Relaxed structures: Pt2In3

The amount of Ag in Pt2In3 was varied, by putting it in place of one Pt atom in cells of 45, 30 and 15 atoms. In each cell the atoms and the lattice relaxed.

Pt2In3 (P-3m1), relaxed in AM05 (VASP):
{"group": "P-3m1", "cell": {"a": 4.54, "c": 5.539}, "sites": [["In", "1a", 0, 0, 0], ["In", "2d", "1/3", "2/3", 0.6491], ["Pt", "2d", "1/3", "2/3", 0.1589]]}

Ag substituting for Pt in Pt2In3 (P-3m1), 5.56% Ag, relaxed in r2SCAN (our DFT code):
{"group": "R3m", "cell": {"a": 13.758, "c": 16.662}, "sites": [["Ag", "3a", 0, 0, 0.7261], ["In", "3a", 0, 0, 0.2278], ["In", "3a", 0, 0, 0.561], ["In", "3a", 0, 0, 0.8972], ["In", "9b", 0.105, 0.5525, 0.3273], ["In", "9b", 0.1108, 0.2217, 0.3284], ["In", "9b", 0.111, 0.5555, 0.6608], ["In", "9b", 0.2196, 0.4393, 0.4481], ["In", "9b", 0.2221, 0.4441, 0.1108], ["In", "9b", 0.2222, 0.1111, 0.1116], ["In", "18c", 0.0017, 0.3348, 0.8932], ["Pt", "3a", 0, 0, 0.0587], ["Pt", "3a", 0, 0, 0.3902], ["Pt", "9b", 0.1089, 0.2179, 0.8298], ["Pt", "9b", 0.1098, 0.2196, 0.4989], ["Pt", "9b", 0.1108, 0.2217, 0.1653], ["Pt", "18c", 0.0002, 0.3342, 0.7228]]}

Ag substituting for Pt in Pt2In3 (P-3m1), 5.56% Ag, relaxed in PBEsol (our DFT code):
{"group": "R3m", "cell": {"a": 13.692, "c": 16.566}, "sites": [["Ag", "3a", 0, 0, 0.7269], ["In", "3a", 0, 0, 0.2284], ["In", "3a", 0, 0, 0.5617], ["In", "3a", 0, 0, 0.8975], ["In", "9b", 0.1055, 0.5527, 0.3268], ["In", "9b", 0.1109, 0.2217, 0.3278], ["In", "9b", 0.111, 0.5555, 0.6604], ["In", "9b", 0.2199, 0.4397, 0.4479], ["In", "9b", 0.222, 0.444, 0.1108], ["In", "9b", 0.2222, 0.4443, 0.7782], ["In", "18c", 0.0015, 0.3347, 0.8938], ["Pt", "3a", 0, 0, 0.0597], ["Pt", "3a", 0, 0, 0.3913], ["Pt", "9b", 0.1091, 0.2182, 0.8289], ["Pt", "9b", 0.1097, 0.2194, 0.4978], ["Pt", "9b", 0.1108, 0.2217, 0.1641], ["Pt", "18c", 0.0001, 0.334, 0.7239]]}

Ag substituting for Pt in Pt2In3 (P-3m1), 5.56% Ag, relaxed in HSE06 (our DFT code):
{"group": "R3m", "cell": {"a": 13.777, "c": 16.597}, "sites": [["Ag", "3a", 0, 0, 0.0606], ["In", "3a", 0, 0, 0.2312], ["In", "3a", 0, 0, 0.5618], ["In", "3a", 0, 0, 0.8946], ["In", "9b", 0.1044, 0.5522, 0.6597], ["In", "9b", 0.1109, 0.2217, 0.661], ["In", "9b", 0.1109, 0.5555, 0.9935], ["In", "9b", 0.2196, 0.4392, 0.782], ["In", "9b", 0.222, 0.444, 0.444], ["In", "9b", 0.222, 0.111, 0.4449], ["In", "18c", 0.0018, 0.3351, 0.2273], ["Pt", "3a", 0, 0, 0.3935], ["Pt", "3a", 0, 0, 0.7248], ["Pt", "9b", 0.109, 0.2181, 0.1617], ["Pt", "9b", 0.1096, 0.2193, 0.8305], ["Pt", "9b", 0.1109, 0.2219, 0.497], ["Pt", "18c", 0.0003, 0.3339, 0.0578]]}

Ag substituting for Pt in Pt2In3 (P-3m1), 8.33% Ag, relaxed in r2SCAN (our DFT code):
{"group": "P31m", "cell": {"a": 7.928, "c": 11.172}, "sites": [["Ag", "1a", 0, 0, 0.9216], ["In", "1a", 0, 0, 0.18], ["In", "1a", 0, 0, 0.6736], ["In", "2b", "1/3", "2/3", 0.1738], ["In", "2b", "1/3", "2/3", 0.6715], ["In", "3c", 0, 0.3336, 0.4993], ["In", "3c", 0, 0.341, 0.0068], ["In", "3c", 0, 0.6583, 0.8239], ["In", "3c", 0, 0.6666, 0.3252], ["Pt", "1a", 0, 0, 0.4208], ["Pt", "2b", "1/3", "2/3", 0.4165], ["Pt", "2b", "1/3", "2/3", 0.9161], ["Pt", "3c", 0, 0.6665, 0.5812], ["Pt", "3c", 0, 0.6758, 0.0796]]}

Ag substituting for Pt in Pt2In3 (P-3m1), 8.33% Ag, relaxed in PBEsol (our DFT code):
{"group": "P31m", "cell": {"a": 7.891, "c": 11.102}, "sites": [["Ag", "1a", 0, 0, 0.9231], ["In", "1a", 0, 0, 0.1806], ["In", "1a", 0, 0, 0.6752], ["In", "2b", "1/3", "2/3", 0.1743], ["In", "2b", "1/3", "2/3", 0.6725], ["In", "3c", 0, 0.3339, 0.4995], ["In", "3c", 0, 0.3404, 0.006], ["In", "3c", 0, 0.6588, 0.8233], ["In", "3c", 0, 0.6665, 0.3244], ["Pt", "1a", 0, 0, 0.4226], ["Pt", "2b", "1/3", "2/3", 0.4181], ["Pt", "2b", "1/3", "2/3", 0.9181], ["Pt", "3c", 0, 0.6672, 0.5796], ["Pt", "3c", 0, 0.6757, 0.0781]]}

Ag substituting for Pt in Pt2In3 (P-3m1), 8.33% Ag, relaxed in HSE06 (our DFT code):
{"group": "P31m", "cell": {"a": 7.934, "c": 11.136}, "sites": [["Ag", "1a", 0, 0, 0.077], ["In", "1a", 0, 0, 0.3259], ["In", "1a", 0, 0, 0.8195], ["In", "2b", "1/3", "2/3", 0.3274], ["In", "2b", "1/3", "2/3", 0.8249], ["In", "3c", 0, 0.3334, 0.5006], ["In", "3c", 0, 0.3406, 0.9926], ["In", "3c", 0, 0.6571, 0.1773], ["In", "3c", 0, 0.6666, 0.6759], ["Pt", "1a", 0, 0, 0.5776], ["Pt", "2b", "1/3", "2/3", 0.0809], ["Pt", "2b", "1/3", "2/3", 0.5813], ["Pt", "3c", 0, 0.6664, 0.4211], ["Pt", "3c", 0, 0.6753, 0.9228]]}

Ag substituting for Pt in Pt2In3 (P-3m1), 16.7% Ag, relaxed in r2SCAN (our DFT code):
15
Lattice="2.3015 -3.9862 -5.567 -4.6029 0 -5.567 2.3015 3.9862 -5.567" pbc="T T T"
In 0.05 0.036 -11.202
Ag -2.301 -1.329 -10.237
Pt 2.301 -1.329 -10.236
Pt 0 2.657 -10.184
In 0.055 -2.691 -9.173
In 2.245 1.297 -9.173
In -2.3 1.393 -9.173
In -2.301 -1.329 -7.478
In 2.301 -1.329 -7.539
In 0 2.657 -7.479
Pt 0.07 -2.62 -6.444
Pt 2.299 1.25 -6.444
Pt -2.368 1.371 -6.444
In -0.056 0.025 -5.635
In 2.308 3.925 -5.635

Ag substituting for Pt in Pt2In3 (P-3m1), 16.7% Ag, relaxed in PBEsol (our DFT code):
15
Lattice="2.2896 -3.9656 -5.5349 -4.5791 0 -5.5349 2.2896 3.9656 -5.5349" pbc="T T T"
In 0.047 0.032 -11.132
Ag -2.29 -1.322 -10.194
Pt 2.29 -1.322 -10.195
Pt 0 2.644 -10.147
In 0.051 -2.674 -9.112
In 2.238 1.293 -9.112
In -2.289 1.381 -9.112
In 2.29 -1.322 -7.501
In -2.29 -1.322 -7.448
In 0 2.644 -7.448
Pt 0.065 -2.606 -6.391
Pt 2.289 1.247 -6.391
Pt -2.355 1.36 -6.391
In -0.052 0.025 -5.597
In 2.294 3.908 -5.597

Ag substituting for Pt in Pt2In3 (P-3m1), 16.7% Ag, relaxed in AM05 (VASP):
15
Lattice="2.2898 -3.966 -5.5275 -4.5796 0 -5.5275 2.2898 3.966 -5.5275" pbc="T T T"
In 0.047 0.033 -11.118
Ag -2.29 -1.322 -10.185
Pt 2.29 -1.322 -10.186
Pt 0 2.644 -10.139
In 0.053 -2.675 -9.098
In 2.236 1.292 -9.098
In -2.289 1.383 -9.098
In 2.29 -1.322 -7.492
In -2.29 -1.322 -7.438
In 0 2.644 -7.439
Pt 0.066 -2.607 -6.378
Pt 2.289 1.247 -6.378
Pt -2.354 1.361 -6.378
In -0.052 0.025 -5.591
In 2.295 3.909 -5.591

Ag substituting for Pt in Pt2In3 (P-3m1), 16.7% Ag, relaxed in r2SCAN+SOC (our DFT code):
15
Lattice="2.3005 -3.9846 -5.5596 -4.601 0 -5.5596 2.3005 3.9846 -5.5596" pbc="T T T"
In 0.05 0.035 -11.191
Ag -2.3 -1.328 -10.227
Pt 2.3 -1.328 -10.228
Pt 0 2.656 -10.179
In 0.058 -2.691 -9.155
In 2.241 1.295 -9.155
In -2.3 1.396 -9.155
In -2.3 -1.328 -7.474
In 2.3 -1.328 -7.529
In 0 2.656 -7.474
Pt 0.067 -2.619 -6.427
Pt 2.3 1.251 -6.427
Pt -2.367 1.367 -6.427
In -0.055 0.026 -5.631
In 2.306 3.924 -5.631

Ag substituting for Pt in Pt2In3 (P-3m1), 16.7% Ag, relaxed in HSE06 (our DFT code):
15
Lattice="2.3047 -3.9919 -5.5487 -4.6095 0 -5.5487 2.3047 3.9919 -5.5487" pbc="T T T"
In 0.051 0.035 -11.173
Ag -2.305 -1.331 -10.222
Pt 2.305 -1.331 -10.226
Pt 0 2.661 -10.176
In 0.063 -2.699 -9.129
In 2.241 1.294 -9.129
In -2.304 1.404 -9.129
In -2.305 -1.331 -7.461
In 2.305 -1.331 -7.521
In 0 2.661 -7.466
Pt 0.069 -2.623 -6.397
Pt 2.303 1.252 -6.397
Pt -2.372 1.371 -6.397
In -0.056 0.027 -5.624
In 2.309 3.93 -5.624
